MgAl2B6 (R-3m)

MgAl2B6 was built from AlB2 (P6/mmm) by replacing 33.3% of the Al by Mg in an ordered pattern.

Structure relaxed by r2SCAN in the program VASP. Relaxed separately: the machine-learned potential PET-OMAD-S.

Computing times, on virtual CPUs of a shared Intel Xeon server
Method | k-points | One run
r2SCAN (VASP) | 8×8×8 | 2.3 min on 1 CPU
rSCAN (VASP) | 8×8×8 | 2.1 min on 1 CPU
HSE06 (VASP) | 8×8×8 | 3.6 min on 16 CPUs
HSE12 (VASP) | 8×8×8 | 4.1 min on 16 CPUs
PET-OMAD-S | n/a | under 1 s on 1 CPU
One run is the wall time to compute the 9-atom cell from scratch, at fixed geometry with those k-points, plus any analysis of its bands, orbitals and charges, which differs between methods. HSE06 (VASP) takes its exact exchange from every second k-point along each axis. HSE12 (VASP) takes its exact exchange from every second k-point along each axis.

The thermal expansion is from quasi-harmonic theory to first order, for the perfect crystal. Against 74 measured crystals, r2SCAN's mean coefficient was typically 10% off, and one time in ten 30% or more. PBEsol's was no worse, at 9% and 21%. The phonons were computed in supercells, with k-meshes of their own and a smearing of 0.3 eV. The learned potential's expansion is only a rough guide: typically 10% off PBEsol's, and at times a third or more. A metal's electrons add a small part, which the learned potential leaves out. The heat capacity is that of harmonic phonons and any free electrons at the static lattice, with the work of expansion. Against 65 measured crystals, the heat capacity in r2SCAN or PBEsol was typically 1.5% off, and one time in ten 5% or more.

data_MgAl2B6
_symmetry_space_group_name_H-M 'R-3m'
_symmetry_Int_Tables_number 166
_cell_length_a 5.231
_cell_length_b 5.231
_cell_length_c 9.859
_cell_angle_alpha 90
_cell_angle_beta 90
_cell_angle_gamma 120
loop_
_atom_site_label
_atom_site_fract_x
_atom_site_fract_y
_atom_site_fract_z
B1 0 0.3322 0.5
Mg1 0 0 0
Al1 0 0 0.3322

Property | r2SCAN | PET-OMAD-S
Formation energy (eV/atom) | −0.138 | −0.100
Volume per atom (Å³) | 8.65 | 8.69
Mean linear thermal expansion coefficient at 300 K (10⁻⁶/K) | 8.30 | 11.63
Heat capacity at constant pressure at 300 K (J/(K·mol of atoms)) | 15.5 | 16.1

It has no band gap in r2SCAN, and the states at the Fermi level are mainly B p. It has none in HSE06 or HSE12 either. RPA@r2SCAN in the program VASP has no result, as it didn't converge within the allowed steps.

At 0 K, r2SCAN finds no imaginary vibration at the zone centre. Its r2SCAN energy of mixing from AlB2 and MgB2 in the P6/mmm structure is −42 meV/atom.